Relaxed structures: Sc8C2N2Se3S

Biaxial strain was applied to Sc8C2N2Se3S in the (001) plane. Positive strain is tensile. Indices refer to the conventional cell of the ordered crystal (C2/m). The atoms and the rest of the lattice relaxed, so that the only stress is the imposed one.

Sc8C2N2Se3S (C2/m), -1.5% biaxial strain in the (001) plane, relaxed in r2SCAN (VASP):
{"group": "C2/m", "cell": {"a": 11.805, "b": 6.822, "c": 7.245, "beta": 122.92}, "sites": [["C", "4e", 0.25, 0.25, 0], ["N", "2a", 0, 0, 0], ["N", "2b", 0, 0.5, 0], ["S", "2c", 0, 0, 0.5], ["Sc", "4i", 0.2328, 0, 0.1979], ["Sc", "4i", 0.2355, 0.5, 0.2008], ["Sc", "8j", 0.0187, 0.2479, 0.8019], ["Se", "2d", 0, 0.5, 0.5], ["Se", "4f", 0.25, 0.25, 0.5]]}

Sc8C2N2Se3S (C2/m), -1.5% biaxial strain in the (001) plane, relaxed in PBEsol (VASP):
{"group": "C2/m", "cell": {"a": 11.666, "b": 6.741, "c": 7.182, "beta": 122.79}, "sites": [["C", "4e", 0.25, 0.25, 0], ["N", "2a", 0, 0, 0], ["N", "2b", 0, 0.5, 0], ["S", "2d", 0, 0.5, 0.5], ["Sc", "4i", 0.2327, 0.5, 0.198], ["Sc", "4i", 0.2354, 0, 0.201], ["Sc", "8j", 0.0184, 0.2522, 0.8018], ["Se", "2c", 0, 0, 0.5], ["Se", "4f", 0.25, 0.25, 0.5]]}

Sc8C2N2Se3S (C2/m), -3% biaxial strain in the (001) plane, relaxed in r2SCAN (VASP):
{"group": "C2/m", "cell": {"a": 11.625, "b": 6.718, "c": 7.254, "beta": 122.31}, "sites": [["C", "4e", 0.25, 0.25, 0], ["N", "2a", 0, 0, 0], ["N", "2b", 0, 0.5, 0], ["S", "2c", 0, 0, 0.5], ["Sc", "4i", 0.2326, 0, 0.1976], ["Sc", "4i", 0.2352, 0.5, 0.2006], ["Sc", "8j", 0.0185, 0.248, 0.8021], ["Se", "2d", 0, 0.5, 0.5], ["Se", "4f", 0.25, 0.25, 0.5]]}

Sc8C2N2Se3S (C2/m), -3% biaxial strain in the (001) plane, relaxed in PBEsol (VASP):
{"group": "C2/m", "cell": {"a": 11.488, "b": 6.638, "c": 7.196, "beta": 122.16}, "sites": [["C", "4e", 0.25, 0.25, 0], ["N", "2a", 0, 0, 0], ["N", "2b", 0, 0.5, 0], ["S", "2d", 0, 0.5, 0.5], ["Sc", "4i", 0.2324, 0.5, 0.1977], ["Sc", "4i", 0.2351, 0, 0.2007], ["Sc", "8j", 0.0183, 0.2521, 0.8021], ["Se", "2c", 0, 0, 0.5], ["Se", "4f", 0.25, 0.25, 0.5]]}

Sc8C2N2Se3S (C2/m), -4.5% biaxial strain in the (001) plane, relaxed in r2SCAN (VASP):
{"group": "C2/m", "cell": {"a": 11.446, "b": 6.614, "c": 7.265, "beta": 121.7}, "sites": [["C", "4e", 0.25, 0.25, 0], ["N", "2a", 0, 0, 0], ["N", "2b", 0, 0.5, 0], ["S", "2d", 0, 0.5, 0.5], ["Sc", "4i", 0.2324, 0.5, 0.1973], ["Sc", "4i", 0.235, 0, 0.2004], ["Sc", "8j", 0.0184, 0.2519, 0.8022], ["Se", "2c", 0, 0, 0.5], ["Se", "4f", 0.25, 0.25, 0.5]]}

Sc8C2N2Se3S (C2/m), -4.5% biaxial strain in the (001) plane, relaxed in PBEsol (VASP):
{"group": "C2/m", "cell": {"a": 11.31, "b": 6.536, "c": 7.212, "beta": 121.52}, "sites": [["C", "4e", 0.25, 0.25, 0], ["N", "2a", 0, 0, 0], ["N", "2b", 0, 0.5, 0], ["S", "2d", 0, 0.5, 0.5], ["Sc", "4i", 0.2321, 0.5, 0.1973], ["Sc", "4i", 0.2348, 0, 0.2005], ["Sc", "8j", 0.0182, 0.252, 0.8025], ["Se", "2c", 0, 0, 0.5], ["Se", "4f", 0.25, 0.25, 0.5]]}

Sc8C2N2Se3S (C2/m), -4.5% biaxial strain in the (001) plane, other dimensions held, relaxed in r2SCAN (VASP):
{"group": "C2/m", "cell": {"a": 11.446, "b": 6.614, "c": 7.14, "beta": 122.33}, "sites": [["C", "4e", 0.25, 0.25, 0], ["N", "2a", 0, 0, 0], ["N", "2b", 0, 0.5, 0], ["S", "2c", 0, 0, 0.5], ["Sc", "4i", 0.2328, 0, 0.1986], ["Sc", "4i", 0.2354, 0.5, 0.2016], ["Sc", "8j", 0.018, 0.2479, 0.801], ["Se", "2d", 0, 0.5, 0.5], ["Se", "4f", 0.25, 0.25, 0.5]]}

Sc8C2N2Se3S (C2/m), -4.5% biaxial strain in the (001) plane, other dimensions held, relaxed in PBEsol (VASP):
{"group": "C2/m", "cell": {"a": 11.31, "b": 6.536, "c": 7.073, "beta": 122.22}, "sites": [["C", "4e", 0.25, 0.25, 0], ["N", "2a", 0, 0, 0], ["N", "2b", 0, 0.5, 0], ["S", "2d", 0, 0.5, 0.5], ["Sc", "4i", 0.2327, 0.5, 0.1989], ["Sc", "4i", 0.2354, 0, 0.2019], ["Sc", "8j", 0.0177, 0.2522, 0.8009], ["Se", "2c", 0, 0, 0.5], ["Se", "4f", 0.25, 0.25, 0.5]]}
